Relaxed structures: Sn3SiGe4

In Sn3SiGe4, every Sn atom was replaced by Ti or Ta. Each began in the structure of Sn3SiGe4, and the atoms and the lattice relaxed within its symmetry.

Ti3SiGe4 (P-43m), unstable to distortion according to a learned potential, relaxed in PBEsol (ABINIT):
{"group": "P-43m", "cell": {"a": 5.742}, "sites": [["Ge", "4e", 0.2583, 0.2583, 0.2583], ["Si", "1b", 0.5, 0.5, 0.5], ["Ti", "3d", 0, 0, 0.5]]}

Ta3SiGe4 (P-43m), unstable to distortion according to a learned potential, relaxed in PBEsol (ABINIT):
{"group": "P-43m", "cell": {"a": 5.748}, "sites": [["Ge", "4e", 0.2591, 0.2591, 0.2591], ["Si", "1b", 0.5, 0.5, 0.5], ["Ta", "3d", 0, 0, 0.5]]}

Ti3SiGe4 (P-43m), held on the lattice of Sn3SiGe4, relaxed in PBEsol (ABINIT):
{"group": "P-43m", "cell": {"a": 5.97}, "sites": [["Ge", "4e", 0.2573, 0.2573, 0.2573], ["Si", "1b", 0.5, 0.5, 0.5], ["Ti", "3d", 0, 0, 0.5]]}
